Crystal record: LiScZn2O4 (P4/mmm)

This crystal was derived from NaScFe2O4 (P4/mmm; itself made from SrFeO2 by substitution) by replacing Na by Li, then replacing Fe by Mn, then replacing Mn by Zn.

Structure relaxed by PBE in the program VASP. Relaxed separately: the machine-learned potential PET-OMat-S.

Computing times, on virtual CPUs of a shared server
Method | k-points | One run
PBE (VASP) | 8×5×4 | 2.2 min on 6 CPUs
TPSS (VASP) | 8×5×4 | 11 min on 12 CPUs
HSE06 (VASP) | 4×3×2 | 8.9 min on 16 CPUs
PET-OMat-S | n/a | under 1 s on 1 CPU
One run is the wall time to compute the 16-atom cell from scratch, at fixed geometry with those k-points, plus any analysis of its bands, orbitals and charges, which differs between methods.

A machine-learned potential finds that this structure, once disturbed, distorts and gains at least 237 meV per atom. The density of states is a broadened average over interpolated bands, and can be 20% or more from the value at the Fermi level itself.

data_LiScZn2O4
_symmetry_space_group_name_H-M 'P4/mmm'
_symmetry_Int_Tables_number 123
_cell_length_a 3.873
_cell_length_b 3.873
_cell_length_c 5.993
_cell_angle_alpha 90
_cell_angle_beta 90
_cell_angle_gamma 90
loop_
_atom_site_label
_atom_site_fract_x
_atom_site_fract_y
_atom_site_fract_z
O1 0 0.5 0.222
Li1 0.5 0.5 0.5
Sc1 0.5 0.5 0
Zn1 0 0 0.2724

Method | Formation energy (eV/atom) | Volume per atom (Å³) | Density of states within 0.4 eV of E_F (states/eV per atom)
PBE | −1.777 | 11.24 | 0.06
PET-OMat-S | n/a | 11.17 | n/a

It has no band gap in PBE.

At 0 K, PET-OMat-S finds it unstable, with imaginary vibration at the zone centre (down to 275i cm⁻¹).